Relaxed structures: NiS

Biaxial strain was applied to NiS in the (0001) plane. Positive strain is tensile. The atoms and the rest of the lattice relaxed, so that the only stress is the imposed one.

NiS (R3m), -2% biaxial strain in the (0001) plane, relaxed in PBEsol (VASP):
{"group": "R3m", "cell": {"a": 9.225, "c": 3.142}, "sites": [["Ni", "9b", 0.177, 0.0885, 0.4864], ["S", "9b", 0.1092, 0.5546, 0.6721]]}

NiS (R3m), -1% biaxial strain in the (0001) plane, relaxed in PBEsol (VASP):
{"group": "R3m", "cell": {"a": 9.32, "c": 3.117}, "sites": [["Ni", "9b", 0.1767, 0.0883, 0.4858], ["S", "9b", 0.1088, 0.5544, 0.6726]]}

NiS (R3m), +1% biaxial strain in the (0001) plane, relaxed in PBEsol (VASP):
{"group": "R3m", "cell": {"a": 9.508, "c": 3.07}, "sites": [["Ni", "9b", 0.1759, 0.088, 0.485], ["S", "9b", 0.1085, 0.5542, 0.6735]]}

NiS (R3m), +2% biaxial strain in the (0001) plane, relaxed in PBEsol (VASP):
{"group": "R3m", "cell": {"a": 9.602, "c": 3.047}, "sites": [["Ni", "9b", 0.1755, 0.0877, 0.4846], ["S", "9b", 0.1084, 0.5542, 0.6738]]}

NiS (R3m), +2% biaxial strain in the (0001) plane, other dimensions held, relaxed in PBEsol (VASP):
{"group": "R3m", "cell": {"a": 9.602, "c": 3.093}, "sites": [["Ni", "9b", 0.1755, 0.0877, 0.4838], ["S", "9b", 0.1092, 0.5546, 0.6747]]}
